Relaxed structures from a DFT study of Co on W's site in WSe2 (P63/mmc)

They can include metastable forms and reference structures, such as a clean host or a free molecule. Learned potentials proposed many of the starting structures, and made any amorphous part.

A periodic cell (CoSe36W17, charge -1), relaxed in r2SCAN+rVV10:
54
Lattice="9.9001 0 0 4.95 8.5737 0 0 0 13.1509" pbc="T T T"
Se 1.784 0.819 1.499
Se 4.995 0.92 1.598
Se 8.272 0.978 1.621
Se 6.565 3.844 1.64
Se 4.938 6.639 1.62
Se 8.315 6.566 1.631
Se 11.541 6.621 1.64
Se 3.199 3.797 1.676
Se 9.85 3.57 1.938
Co 10.089 1.374 3.042
W 6.676 7.587 3.231
W 3.304 1.824 3.256
W 6.545 1.978 3.28
W 4.904 4.74 3.3
W 9.922 7.596 3.301
W 13.184 7.64 3.258
W 8.147 4.767 3.397
W 11.475 4.793 3.392
Se 8.441 1.141 4.731
Se 1.615 0.937 4.823
Se 4.953 6.701 4.904
Se 4.967 0.935 4.952
Se 3.24 3.762 4.952
Se 6.512 3.816 5.011
Se 8.24 6.715 4.987
Se 11.592 6.742 4.982
Se 9.842 4.001 5.148
Se 3.294 1.898 8.199
Se 6.597 1.899 8.197
Se 9.896 1.899 8.197
Se 4.939 4.761 8.198
Se 8.24 4.757 8.196
Se 11.544 4.759 8.193
Se 6.592 7.617 8.2
Se 9.897 7.615 8.198
Se 13.196 7.621 8.197
W 1.649 0.951 9.866
W 4.951 0.951 9.862
W 8.252 0.954 9.864
W 3.294 3.81 9.862
W 6.596 3.811 9.863
W 9.899 3.811 9.856
W 4.946 6.668 9.863
W 8.249 6.663 9.86
W 11.551 6.664 9.862
Se 3.298 1.901 11.525
Se 6.595 1.901 11.525
Se 9.896 1.903 11.528
Se 4.939 4.758 11.526
Se 8.247 4.753 11.525
Se 11.539 4.755 11.528
Se 6.596 7.609 11.524
Se 9.896 7.612 11.523
Se 13.193 7.616 11.528

A periodic cell (CoSe36W17, charge -1, atomic moments summing to 1.9 μB), relaxed in r2SCAN+rVV10:
54
Lattice="9.9001 0 0 4.95 8.5737 0 0 0 13.1509" pbc="T T T"
Se 4.959 0.927 1.562
Se 3.286 3.809 1.636
Se 6.597 3.831 1.625
Se 4.958 6.673 1.62
Se 8.289 6.677 1.581
Se 11.527 6.681 1.576
Se 1.63 0.964 1.726
Se 8.316 1.009 1.77
Se 9.891 3.716 1.773
W 3.401 1.892 3.292
W 6.479 1.93 3.29
Co 9.963 1.857 3.258
W 4.943 4.768 3.284
W 8.185 4.843 3.298
W 11.575 4.839 3.289
W 6.651 7.544 3.276
W 13.159 7.537 3.28
W 9.903 7.625 3.289
Se 1.625 0.978 4.839
Se 8.315 1.009 4.801
Se 3.291 3.814 4.939
Se 9.883 3.773 4.855
Se 4.958 6.679 4.939
Se 4.959 0.924 5.017
Se 6.588 3.833 4.955
Se 8.278 6.697 4.992
Se 11.535 6.687 4.997
Se 3.296 1.904 8.194
Se 6.599 1.905 8.194
Se 9.897 1.905 8.193
Se 4.946 4.763 8.194
Se 8.248 4.761 8.193
Se 11.546 4.761 8.192
Se 6.596 7.621 8.196
Se 9.899 7.623 8.197
Se 13.198 7.623 8.194
W 1.652 0.959 9.857
W 4.954 0.96 9.857
W 8.256 0.96 9.857
W 3.302 3.815 9.856
W 6.603 3.816 9.857
W 9.903 3.815 9.856
W 4.952 6.674 9.857
W 8.254 6.672 9.857
W 11.556 6.672 9.857
Se 3.296 1.905 11.52
Se 6.599 1.906 11.52
Se 9.898 1.905 11.52
Se 4.945 4.763 11.519
Se 8.247 4.761 11.519
Se 11.546 4.761 11.519
Se 6.597 7.621 11.519
Se 9.9 7.62 11.516
Se 13.197 7.623 11.52

A periodic cell (CoSe36W17, charge -1, atomic moments summing to 3.7 μB), relaxed in r2SCAN+rVV10:
54
Lattice="9.9001 0 0 4.95 8.5737 0 0 0 13.1509" pbc="T T T"
Se 4.964 0.942 1.591
Se 3.283 3.808 1.635
Se 6.609 3.821 1.63
Se 4.959 6.658 1.624
Se 8.269 6.689 1.6
Se 11.543 6.69 1.594
Se 1.625 0.955 1.687
Se 8.312 0.984 1.713
Se 9.888 3.802 1.687
Co 9.871 1.819 3.283
W 3.345 1.887 3.282
W 6.547 1.914 3.288
W 4.944 4.755 3.286
W 8.231 4.822 3.286
W 11.551 4.819 3.288
W 6.626 7.569 3.285
W 9.903 7.628 3.285
W 13.186 7.566 3.283
Se 1.617 0.957 4.873
Se 8.312 0.987 4.856
Se 3.283 3.806 4.935
Se 6.609 3.822 4.943
Se 9.891 3.81 4.895
Se 4.958 6.659 4.946
Se 4.957 0.941 4.979
Se 8.269 6.69 4.97
Se 11.546 6.694 4.976
Se 3.298 1.905 8.196
Se 6.6 1.905 8.197
Se 9.899 1.908 8.196
Se 4.948 4.763 8.197
Se 8.25 4.763 8.195
Se 11.547 4.763 8.194
Se 6.598 7.622 8.196
Se 9.899 7.622 8.199
Se 13.2 7.623 8.196
W 1.655 0.959 9.858
W 4.955 0.961 9.859
W 8.257 0.96 9.859
W 3.303 3.816 9.859
W 6.606 3.817 9.858
W 9.905 3.818 9.859
W 4.955 6.674 9.859
W 8.254 6.673 9.858
W 11.557 6.673 9.858
Se 3.297 1.905 11.522
Se 6.601 1.905 11.521
Se 9.9 1.906 11.521
Se 4.948 4.762 11.521
Se 8.249 4.763 11.522
Se 11.548 4.763 11.523
Se 6.599 7.622 11.521
Se 9.9 7.621 11.519
Se 13.199 7.622 11.521

A periodic cell (CoSe36W17, charge +1), relaxed in r2SCAN+rVV10:
54
Lattice="9.9001 0 0 4.95 8.5737 0 0 0 13.1509" pbc="T T T"
Se 8.285 6.693 1.537
Se 4.954 0.938 1.59
Se 3.277 3.801 1.633
Se 6.596 3.816 1.608
Se 4.951 6.659 1.603
Se 11.533 6.685 1.589
Se 1.604 0.937 1.739
Se 9.863 3.794 1.728
Se 8.383 1.026 1.788
W 3.348 1.884 3.286
W 6.526 1.937 3.285
Co 10.02 1.989 3.282
W 4.948 4.761 3.284
W 11.554 4.821 3.284
W 8.147 4.883 3.285
W 6.644 7.468 3.285
W 13.195 7.531 3.283
W 9.89 7.619 3.284
Se 1.606 0.934 4.833
Se 8.384 1.025 4.78
Se 9.865 3.797 4.84
Se 3.278 3.801 4.936
Se 4.955 0.935 4.98
Se 6.597 3.816 4.959
Se 4.95 6.657 4.963
Se 8.285 6.693 5.032
Se 11.534 6.685 4.979
Se 3.294 1.902 8.199
Se 6.597 1.903 8.2
Se 9.896 1.902 8.2
Se 4.944 4.758 8.202
Se 8.246 4.759 8.201
Se 11.546 4.759 8.199
Se 6.595 7.619 8.202
Se 9.899 7.622 8.205
Se 13.197 7.62 8.2
W 1.651 0.957 9.86
W 4.953 0.96 9.859
W 8.255 0.957 9.86
W 3.3 3.812 9.859
W 6.603 3.813 9.86
W 9.903 3.812 9.859
W 4.952 6.672 9.859
W 8.253 6.672 9.86
W 11.556 6.67 9.86
Se 3.295 1.902 11.52
Se 6.597 1.902 11.52
Se 9.896 1.903 11.519
Se 4.943 4.759 11.517
Se 8.247 4.759 11.517
Se 11.545 4.758 11.52
Se 6.595 7.619 11.518
Se 9.9 7.619 11.515
Se 13.197 7.619 11.519

A periodic cell (CoSe36W17, charge +1, atomic moments summing to 1.9 μB), relaxed in r2SCAN+rVV10:
54
Lattice="9.9001 0 0 4.95 8.5737 0 0 0 13.1509" pbc="T T T"
Se 4.969 0.945 1.594
Se 3.268 3.796 1.631
Se 6.582 3.822 1.613
Se 4.95 6.646 1.608
Se 8.274 6.685 1.586
Se 11.546 6.692 1.59
Se 1.6 0.951 1.716
Se 9.874 3.776 1.711
Se 8.389 1.031 1.768
W 3.334 1.874 3.286
W 6.547 1.939 3.287
Co 10.02 1.981 3.284
W 4.928 4.75 3.284
W 8.18 4.821 3.286
W 11.537 4.814 3.284
W 6.613 7.528 3.283
W 9.91 7.629 3.284
W 13.201 7.552 3.282
Se 8.389 1.03 4.802
Se 1.6 0.95 4.856
Se 3.268 3.798 4.939
Se 9.874 3.777 4.857
Se 4.968 0.943 4.976
Se 6.582 3.823 4.959
Se 4.949 6.647 4.958
Se 8.274 6.685 4.983
Se 11.548 6.694 4.977
Se 3.295 1.901 8.2
Se 6.598 1.901 8.2
Se 9.897 1.902 8.201
Se 4.944 4.759 8.203
Se 8.247 4.759 8.2
Se 11.545 4.759 8.199
Se 6.596 7.619 8.201
Se 9.897 7.62 8.203
Se 13.197 7.62 8.199
W 1.652 0.957 9.86
W 4.954 0.958 9.86
W 8.255 0.957 9.859
W 3.301 3.813 9.859
W 6.604 3.812 9.859
W 9.903 3.813 9.858
W 4.952 6.673 9.86
W 8.253 6.672 9.859
W 11.555 6.672 9.859
Se 3.295 1.902 11.52
Se 6.598 1.903 11.519
Se 9.896 1.903 11.517
Se 4.944 4.759 11.516
Se 8.247 4.76 11.518
Se 11.544 4.76 11.519
Se 6.596 7.62 11.519
Se 9.898 7.619 11.516
Se 13.196 7.62 11.519

A periodic cell (CoSe36W17, charge +3), relaxed in r2SCAN+rVV10:
54
Lattice="9.9001 0 0 4.95 8.5737 0 0 0 13.1509" pbc="T T T"
Se 4.955 0.947 1.605
Se 3.289 3.798 1.628
Se 6.605 3.808 1.616
Se 4.955 6.651 1.606
Se 8.278 6.686 1.57
Se 11.537 6.679 1.596
Se 1.574 0.955 1.741
Se 9.876 3.782 1.708
Se 8.363 1.002 1.754
W 3.325 1.894 3.291
W 6.556 1.919 3.293
Co 9.941 1.986 3.291
W 4.947 4.754 3.286
W 8.191 4.838 3.288
W 11.555 4.798 3.284
W 6.622 7.506 3.287
W 13.195 7.543 3.28
W 9.897 7.627 3.286
Se 1.572 0.956 4.844
Se 8.363 0.996 4.823
Se 3.284 3.807 4.945
Se 9.878 3.79 4.862
Se 4.952 0.948 4.973
Se 6.606 3.813 4.96
Se 4.949 6.649 4.965
Se 8.276 6.691 5.005
Se 11.538 6.684 4.973
Se 3.297 1.898 8.213
Se 6.597 1.896 8.212
Se 9.899 1.899 8.212
Se 4.948 4.76 8.215
Se 8.25 4.759 8.21
Se 11.546 4.757 8.208
Se 6.598 7.617 8.211
Se 9.896 7.62 8.214
Se 13.199 7.618 8.21
W 1.655 0.955 9.867
W 4.954 0.957 9.869
W 8.257 0.958 9.865
W 3.304 3.815 9.864
W 6.609 3.812 9.862
W 9.904 3.814 9.861
W 4.955 6.676 9.867
W 8.255 6.673 9.865
W 11.555 6.671 9.862
Se 3.293 1.903 11.521
Se 6.599 1.904 11.521
Se 9.896 1.904 11.517
Se 4.948 4.76 11.514
Se 8.248 4.761 11.517
Se 11.544 4.762 11.517
Se 6.597 7.621 11.52
Se 9.899 7.617 11.516
Se 13.193 7.621 11.517

A periodic cell (CoSe36W17, charge -3), relaxed in r2SCAN+rVV10:
54
Lattice="9.9001 0 0 4.95 8.5737 0 0 0 13.1509" pbc="T T T"
Se 1.758 0.911 1.543
Se 4.962 0.914 1.537
Se 8.159 0.93 1.554
Se 3.264 3.846 1.64
Se 6.613 3.867 1.623
Se 8.307 6.589 1.614
Se 11.508 6.598 1.594
Se 4.961 6.681 1.601
Se 9.895 3.485 2
Co 9.906 1.234 3.019
W 3.413 1.924 3.244
W 6.478 1.958 3.244
W 6.687 7.629 3.22
W 13.12 7.613 3.223
W 4.942 4.785 3.276
W 9.917 7.602 3.283
W 8.207 4.792 3.38
W 11.556 4.82 3.373
Se 1.579 1.064 4.737
Se 8.335 1.084 4.719
Se 3.313 3.818 4.949
Se 4.96 6.74 4.883
Se 4.963 0.933 4.976
Se 6.555 3.832 4.968
Se 8.238 6.741 4.971
Se 11.578 6.74 4.989
Se 9.884 3.969 5.131
Se 3.298 1.918 8.187
Se 6.603 1.917 8.185
Se 9.899 1.915 8.18
Se 4.949 4.781 8.181
Se 8.247 4.773 8.178
Se 11.549 4.772 8.171
Se 6.597 7.635 8.187
Se 9.902 7.633 8.185
Se 13.201 7.636 8.184
W 9.905 3.827 9.845
W 8.252 6.677 9.85
W 11.556 6.672 9.85
W 1.652 0.969 9.855
W 4.957 0.97 9.853
W 8.255 0.968 9.856
W 3.298 3.833 9.852
W 6.602 3.826 9.854
W 4.953 6.685 9.854
Se 3.301 1.921 11.518
Se 6.602 1.919 11.522
Se 9.9 1.918 11.523
Se 4.948 4.777 11.523
Se 8.252 4.769 11.521
Se 11.542 4.77 11.524
Se 6.603 7.631 11.52
Se 9.902 7.627 11.514
Se 13.196 7.631 11.523

A periodic cell (CoSe36W17, charge -3, atomic moments summing to 1.8 μB), relaxed in r2SCAN+rVV10:
54
Lattice="9.9001 0 0 4.95 8.5737 0 0 0 13.1509" pbc="T T T"
Se 1.76 0.891 1.544
Se 4.979 0.909 1.488
Se 8.184 0.943 1.569
Se 8.313 6.609 1.616
Se 11.513 6.639 1.592
Se 4.95 6.652 1.602
Se 3.223 3.812 1.673
Se 6.627 3.851 1.651
Se 9.892 3.558 1.969
Co 9.93 1.286 3.034
W 3.447 1.831 3.246
W 6.453 1.914 3.248
W 6.665 7.603 3.224
W 13.148 7.613 3.23
W 4.932 4.758 3.28
W 9.918 7.657 3.286
W 8.226 4.826 3.385
W 11.512 4.869 3.373
Se 8.342 1.087 4.73
Se 1.595 1.031 4.752
Se 3.269 3.781 4.926
Se 4.954 6.709 4.891
Se 4.972 0.936 5.034
Se 6.569 3.819 4.955
Se 8.24 6.763 4.976
Se 11.578 6.775 4.994
Se 9.878 4.006 5.139
Se 3.298 1.914 8.176
Se 6.604 1.915 8.182
Se 9.903 1.914 8.181
Se 4.947 4.775 8.175
Se 8.246 4.776 8.173
Se 11.551 4.772 8.18
Se 6.591 7.63 8.179
Se 9.9 7.633 8.18
Se 13.205 7.635 8.174
W 4.947 0.967 9.846
W 6.598 3.833 9.85
W 9.899 3.828 9.841
W 8.248 6.681 9.845
W 11.559 6.688 9.845
W 1.656 0.962 9.85
W 8.26 0.961 9.851
W 3.309 3.821 9.85
W 4.946 6.68 9.851
Se 3.301 1.915 11.518
Se 6.599 1.917 11.513
Se 9.903 1.92 11.517
Se 4.948 4.776 11.523
Se 8.252 4.773 11.516
Se 11.544 4.77 11.512
Se 6.597 7.625 11.519
Se 9.9 7.63 11.51
Se 13.198 7.632 11.521

A periodic cell (CoSe36W17, charge -3, atomic moments summing to 3.6 μB), relaxed in r2SCAN+rVV10:
54
Lattice="9.9001 0 0 4.95 8.5737 0 0 0 13.1509" pbc="T T T"
Se 4.954 0.939 1.574
Se 3.297 3.809 1.64
Se 6.615 3.819 1.626
Se 4.962 6.679 1.633
Se 8.267 6.684 1.605
Se 11.54 6.69 1.576
Se 1.632 0.977 1.688
Se 8.245 0.95 1.664
Se 9.916 3.806 1.666
W 3.388 1.885 3.287
W 6.523 1.896 3.281
Co 9.793 1.87 3.284
W 4.957 4.767 3.284
W 8.248 4.813 3.28
W 11.573 4.852 3.281
W 6.639 7.586 3.289
W 9.91 7.629 3.284
W 13.152 7.556 3.289
Se 8.246 0.946 4.907
Se 1.642 0.971 4.896
Se 3.295 3.812 4.928
Se 6.618 3.818 4.935
Se 9.916 3.795 4.889
Se 4.962 6.675 4.944
Se 4.96 0.939 4.995
Se 8.271 6.678 4.963
Se 11.537 6.683 4.993
Se 3.298 1.904 8.188
Se 6.604 1.902 8.188
Se 9.902 1.907 8.191
Se 4.952 4.764 8.194
Se 8.252 4.762 8.189
Se 11.549 4.76 8.187
Se 6.6 7.622 8.187
Se 9.901 7.625 8.197
Se 13.201 7.627 8.185
W 1.658 0.952 9.858
W 4.956 0.964 9.861
W 8.253 0.956 9.859
W 3.301 3.812 9.859
W 6.608 3.808 9.86
W 9.904 3.82 9.861
W 4.954 6.677 9.859
W 8.25 6.671 9.86
W 11.561 6.668 9.858
Se 3.297 1.904 11.532
Se 6.607 1.901 11.535
Se 9.904 1.906 11.527
Se 4.953 4.763 11.525
Se 8.251 4.762 11.531
Se 11.55 4.762 11.531
Se 6.601 7.623 11.531
Se 9.904 7.62 11.522
Se 13.201 7.625 11.53

A periodic cell (CoSe36W17, charge -2, atomic moments summing to 0.9 μB), relaxed in r2SCAN+rVV10:
54
Lattice="9.9001 0 0 4.95 8.5737 0 0 0 13.1509" pbc="T T T"
Se 1.772 0.857 1.532
Se 4.981 0.899 1.562
Se 8.208 0.94 1.596
Se 6.596 3.844 1.643
Se 4.95 6.65 1.619
Se 8.313 6.567 1.631
Se 11.523 6.6 1.619
Se 3.236 3.806 1.667
Se 9.878 3.517 1.971
Co 9.981 1.296 3.035
W 6.681 7.597 3.233
W 13.148 7.613 3.246
W 3.383 1.858 3.258
W 6.5 1.948 3.267
W 4.927 4.75 3.294
W 9.921 7.592 3.299
W 8.182 4.77 3.397
W 11.521 4.803 3.388
Se 8.378 1.095 4.732
Se 1.603 0.994 4.785
Se 4.957 6.71 4.897
Se 4.969 0.917 4.984
Se 3.28 3.774 4.954
Se 6.538 3.812 4.993
Se 8.242 6.719 4.985
Se 11.584 6.73 4.996
Se 9.865 3.969 5.146
Se 3.298 1.895 8.196
Se 6.602 1.896 8.195
Se 9.9 1.895 8.192
Se 4.945 4.758 8.194
Se 8.247 4.753 8.189
Se 11.548 4.754 8.187
Se 6.596 7.614 8.197
Se 9.901 7.611 8.196
Se 13.201 7.617 8.195
W 1.652 0.948 9.863
W 4.955 0.948 9.861
W 8.256 0.95 9.863
W 3.299 3.808 9.86
W 6.602 3.807 9.861
W 9.903 3.806 9.854
W 4.952 6.664 9.862
W 8.252 6.658 9.858
W 11.555 6.658 9.859
Se 3.301 1.898 11.525
Se 6.6 1.898 11.526
Se 9.9 1.899 11.529
Se 8.253 4.749 11.526
Se 4.945 4.754 11.527
Se 11.543 4.75 11.528
Se 6.601 7.608 11.525
Se 9.9 7.607 11.521
Se 13.197 7.612 11.528

A periodic cell (CoSe36W17, charge -2, atomic moments summing to 2.8 μB), relaxed in r2SCAN+rVV10:
54
Lattice="9.9001 0 0 4.95 8.5737 0 0 0 13.1509" pbc="T T T"
Se 1.716 0.88 1.567
Se 4.964 0.916 1.564
Se 8.203 0.906 1.578
Se 4.951 6.616 1.606
Se 8.293 6.623 1.626
Se 11.514 6.633 1.605
Se 3.236 3.803 1.68
Se 6.641 3.819 1.669
Se 9.893 3.64 1.9
Co 9.903 1.389 3.067
W 6.63 7.572 3.246
W 13.168 7.57 3.248
W 3.365 1.84 3.268
W 6.529 1.881 3.273
W 4.941 4.74 3.297
W 9.909 7.625 3.3
W 8.253 4.824 3.38
W 11.516 4.847 3.377
Se 1.566 1.002 4.789
Se 8.339 1.023 4.787
Se 3.275 3.773 4.947
Se 4.952 6.668 4.922
Se 4.958 0.933 4.994
Se 6.599 3.79 4.961
Se 8.233 6.744 4.987
Se 11.575 6.753 5.003
Se 9.893 4.001 5.137
Se 3.296 1.9 8.197
Se 6.601 1.899 8.198
Se 9.898 1.9 8.197
Se 4.946 4.758 8.196
Se 8.245 4.758 8.192
Se 11.548 4.758 8.191
Se 6.594 7.617 8.198
Se 9.898 7.615 8.199
Se 13.201 7.619 8.197
W 1.652 0.951 9.865
W 4.952 0.952 9.863
W 8.255 0.951 9.866
W 3.3 3.809 9.864
W 6.602 3.81 9.865
W 9.901 3.813 9.858
W 4.95 6.665 9.865
W 8.249 6.662 9.861
W 11.555 6.663 9.861
Se 3.299 1.9 11.529
Se 6.599 1.9 11.529
Se 9.9 1.904 11.531
Se 4.946 4.756 11.531
Se 8.251 4.755 11.531
Se 11.543 4.755 11.531
Se 6.599 7.612 11.528
Se 9.899 7.612 11.524
Se 13.197 7.614 11.53

A periodic cell (CoSe36W17, atomic moments summing to 0.9 μB), relaxed in r2SCAN+rVV10:
54
Lattice="9.9001 0 0 4.95 8.5737 0 0 0 13.1509" pbc="T T T"
Se 4.963 0.93 1.586
Se 3.284 3.821 1.629
Se 6.562 3.849 1.602
Se 4.955 6.708 1.63
Se 8.289 6.67 1.576
Se 11.53 6.678 1.565
Se 1.666 0.949 1.694
Se 8.324 1.029 1.777
Se 9.881 3.684 1.784
Co 10.032 1.789 3.284
W 3.373 1.909 3.285
W 6.494 1.977 3.286
W 4.933 4.786 3.285
W 8.143 4.822 3.285
W 11.574 4.843 3.284
W 6.667 7.561 3.284
W 9.914 7.601 3.284
W 13.141 7.559 3.284
Se 8.327 1.029 4.792
Se 9.881 3.683 4.779
Se 1.664 0.95 4.875
Se 3.284 3.821 4.941
Se 4.955 6.708 4.939
Se 4.962 0.927 4.984
Se 6.563 3.85 4.969
Se 8.288 6.67 4.992
Se 11.531 6.679 5.003
Se 3.296 1.907 8.2
Se 6.597 1.907 8.2
Se 9.896 1.905 8.198
Se 4.944 4.765 8.2
Se 8.246 4.762 8.2
Se 11.545 4.762 8.198
Se 6.596 7.622 8.2
Se 9.898 7.624 8.202
Se 13.196 7.624 8.198
W 1.651 0.96 9.86
W 4.953 0.962 9.86
W 8.254 0.96 9.86
W 3.301 3.818 9.86
W 6.602 3.818 9.86
W 9.903 3.814 9.859
W 4.951 6.677 9.859
W 8.253 6.674 9.859
W 11.554 6.674 9.86
Se 3.295 1.906 11.52
Se 6.598 1.907 11.521
Se 9.896 1.905 11.52
Se 4.943 4.765 11.519
Se 8.247 4.762 11.519
Se 11.544 4.762 11.521
Se 6.596 7.622 11.519
Se 9.898 7.621 11.517
Se 13.196 7.624 11.521

A periodic cell (CoSe36W17, atomic moments summing to 2.7 μB), relaxed in r2SCAN+rVV10:
54
Lattice="9.9001 0 0 4.95 8.5737 0 0 0 13.1509" pbc="T T T"
Se 4.951 0.92 1.606
Se 3.289 3.807 1.632
Se 6.595 3.817 1.626
Se 8.276 6.65 1.595
Se 11.532 6.644 1.605
Se 4.956 6.68 1.633
Se 1.652 0.934 1.676
Se 8.267 0.964 1.689
Se 9.879 3.714 1.728
Co 9.9 1.652 3.261
W 3.342 1.903 3.289
W 6.54 1.917 3.289
W 4.942 4.762 3.291
W 8.208 4.794 3.303
W 11.561 4.778 3.302
W 6.662 7.582 3.283
W 9.9 7.59 3.292
W 13.155 7.587 3.284
Se 1.639 0.947 4.887
Se 8.286 0.979 4.865
Se 9.879 3.77 4.91
Se 4.956 6.687 4.937
Se 4.952 0.921 4.973
Se 3.296 3.805 4.955
Se 6.588 3.813 4.962
Se 8.268 6.667 4.989
Se 11.541 6.661 4.978
Se 3.297 1.894 8.198
Se 6.599 1.894 8.198
Se 9.898 1.894 8.198
Se 4.947 4.754 8.2
Se 8.249 4.751 8.196
Se 11.546 4.751 8.196
Se 6.597 7.611 8.199
Se 9.899 7.611 8.201
Se 13.198 7.612 8.198
W 1.651 0.947 9.861
W 4.952 0.948 9.861
W 8.254 0.947 9.861
W 3.3 3.804 9.86
W 6.603 3.805 9.86
W 9.902 3.803 9.86
W 4.952 6.664 9.861
W 8.251 6.66 9.86
W 11.554 6.659 9.86
Se 3.297 1.895 11.524
Se 6.599 1.894 11.523
Se 9.898 1.895 11.524
Se 8.249 4.75 11.524
Se 11.546 4.75 11.524
Se 4.947 4.753 11.522
Se 6.598 7.61 11.523
Se 9.899 7.609 11.52
Se 13.197 7.611 11.524

A periodic cell (CoSe36W17, charge +2, atomic moments summing to 1 μB), relaxed in r2SCAN+rVV10:
54
Lattice="9.9001 0 0 4.95 8.5737 0 0 0 13.1509" pbc="T T T"
Se 4.956 0.944 1.598
Se 3.284 3.801 1.63
Se 6.598 3.814 1.609
Se 4.953 6.658 1.603
Se 8.283 6.691 1.552
Se 11.539 6.681 1.593
Se 1.598 0.943 1.731
Se 9.867 3.786 1.718
Se 8.374 1.021 1.77
W 3.333 1.888 3.287
W 6.54 1.934 3.289
Co 9.998 1.979 3.284
W 4.95 4.761 3.284
W 11.551 4.806 3.283
W 8.165 4.863 3.285
W 6.636 7.491 3.284
W 13.197 7.543 3.281
W 9.895 7.623 3.284
Se 1.597 0.942 4.843
Se 8.375 1.019 4.799
Se 9.868 3.79 4.846
Se 3.281 3.807 4.939
Se 4.954 0.944 4.974
Se 6.599 3.817 4.963
Se 4.95 6.658 4.963
Se 8.282 6.693 5.017
Se 11.54 6.684 4.973
Se 3.295 1.9 8.203
Se 6.597 1.899 8.203
Se 9.897 1.901 8.203
Se 4.945 4.76 8.206
Se 8.248 4.759 8.202
Se 11.545 4.758 8.201
Se 6.597 7.619 8.204
Se 9.897 7.621 8.206
Se 13.198 7.619 8.202
W 1.652 0.957 9.862
W 4.953 0.958 9.861
W 8.256 0.958 9.859
W 3.302 3.813 9.859
W 6.605 3.813 9.858
W 9.903 3.813 9.857
W 4.953 6.675 9.861
W 8.254 6.672 9.859
W 11.555 6.671 9.858
Se 3.294 1.903 11.518
Se 6.598 1.903 11.517
Se 9.895 1.904 11.515
Se 4.945 4.759 11.513
Se 8.247 4.76 11.515
Se 11.544 4.76 11.515
Se 6.596 7.62 11.517
Se 9.899 7.618 11.513
Se 13.194 7.621 11.516

A periodic cell (CoSe76W37, charge +2, atomic moments summing to 0.9 μB), relaxed in r2SCAN+rVV10:
114
Lattice="-11.5501 -8.5737 0 -13.2001 5.7158 0 -6.6001 0 -13.1509" pbc="T T T"
Se -9.909 -1.914 -11.551
Se -16.492 3.81 -11.553
Se -24.746 -4.763 -11.523
Se -21.433 -4.768 -11.529
Se -18.146 -4.75 -11.464
Se -14.866 -4.767 -11.524
Se -26.409 -1.918 -11.54
Se -23.11 -1.909 -11.528
Se -19.797 -1.874 -11.542
Se -16.495 -1.871 -11.545
Se -13.196 -1.906 -11.524
Se -24.756 0.949 -11.528
Se -21.46 0.943 -11.528
Se -11.542 0.941 -11.544
Se -18.144 0.957 -11.527
Se -14.842 0.96 -11.525
Se -19.8 3.776 -11.544
Se -16.599 -7.594 -11.417
Se -8.149 0.98 -11.41
W -14.829 -6.682 -9.862
Co -18.137 -6.525 -9.863
W -26.415 -3.811 -9.863
W -23.089 -3.814 -9.863
W -19.808 -3.751 -9.863
W -13.207 -3.817 -9.863
W -16.492 -3.745 -9.862
W -24.766 -0.957 -9.863
W -21.459 -0.961 -9.863
W -8.254 -1.045 -9.864
W -18.144 -0.946 -9.863
W -14.847 -0.95 -9.863
W -11.535 -0.95 -9.864
W -23.106 1.906 -9.864
W -19.805 1.895 -9.863
W -16.497 1.919 -9.863
W -13.182 1.902 -9.864
W -9.928 1.898 -9.865
W -18.15 4.674 -9.863
Se -16.6 -7.594 -8.308
Se -18.147 -4.751 -8.261
Se -8.151 0.98 -8.319
Se -21.433 -4.77 -8.199
Se -14.864 -4.767 -8.202
Se -11.555 -4.766 -8.199
Se -26.409 -1.918 -8.185
Se -23.109 -1.91 -8.198
Se -19.797 -1.875 -8.184
Se -16.494 -1.87 -8.18
Se -13.194 -1.906 -8.203
Se -9.909 -1.913 -8.177
Se -21.46 0.943 -8.199
Se -11.541 0.941 -8.184
Se -18.144 0.958 -8.198
Se -14.84 0.96 -8.201
Se -19.801 3.777 -8.182
Se -16.491 3.81 -8.173
Se -13.195 3.81 -8.204
Se -14.853 -6.671 -4.95
Se -11.55 -6.669 -4.955
Se -23.099 -3.813 -4.951
Se -13.202 -3.811 -4.951
Se -9.898 -3.81 -4.951
Se -21.448 -0.952 -4.951
Se -14.85 -0.953 -4.95
Se -9.896 1.903 -4.951
Se -18.149 -6.669 -4.944
Se -19.795 -3.812 -4.949
Se -16.501 -3.812 -4.949
Se -18.149 -0.953 -4.948
Se -11.549 -0.952 -4.949
Se -4.949 -0.95 -4.948
Se -8.249 -0.949 -4.95
Se -19.8 1.905 -4.949
Se -16.5 1.905 -4.949
Se -13.199 1.905 -4.949
Se -14.849 4.761 -4.95
W -13.198 -7.621 -3.291
W -21.448 -4.764 -3.288
W -18.147 -4.765 -3.283
W -14.848 -4.765 -3.286
W -11.549 -4.764 -3.291
W -8.249 -4.764 -3.287
W -23.099 -1.905 -3.292
W -19.799 -1.905 -3.287
W -16.498 -1.906 -3.286
W -13.199 -1.905 -3.288
W -9.898 -1.904 -3.288
W -6.599 -1.905 -3.287
W -18.149 0.954 -3.287
W -14.849 0.952 -3.287
W -11.548 0.954 -3.287
W -8.248 0.954 -3.283
W -4.949 0.953 -3.283
W -16.499 3.811 -3.286
W -13.198 3.811 -3.287
Se -14.845 -6.671 -1.622
Se -11.549 -6.669 -1.63
Se -23.098 -3.808 -1.626
Se -19.8 -3.81 -1.625
Se -16.497 -3.812 -1.623
Se -13.196 -3.812 -1.625
Se -9.902 -3.811 -1.625
Se -6.6 -3.811 -1.624
Se -21.452 -0.956 -1.624
Se -18.15 -0.953 -1.625
Se -14.849 -0.953 -1.624
Se -11.549 -0.953 -1.626
Se -8.249 -0.953 -1.624
Se -4.95 -0.955 -1.623
Se -16.499 1.904 -1.624
Se -13.2 1.905 -1.625
Se -9.901 1.906 -1.624
Se -6.599 1.905 -1.619
Se -14.849 4.766 -1.624
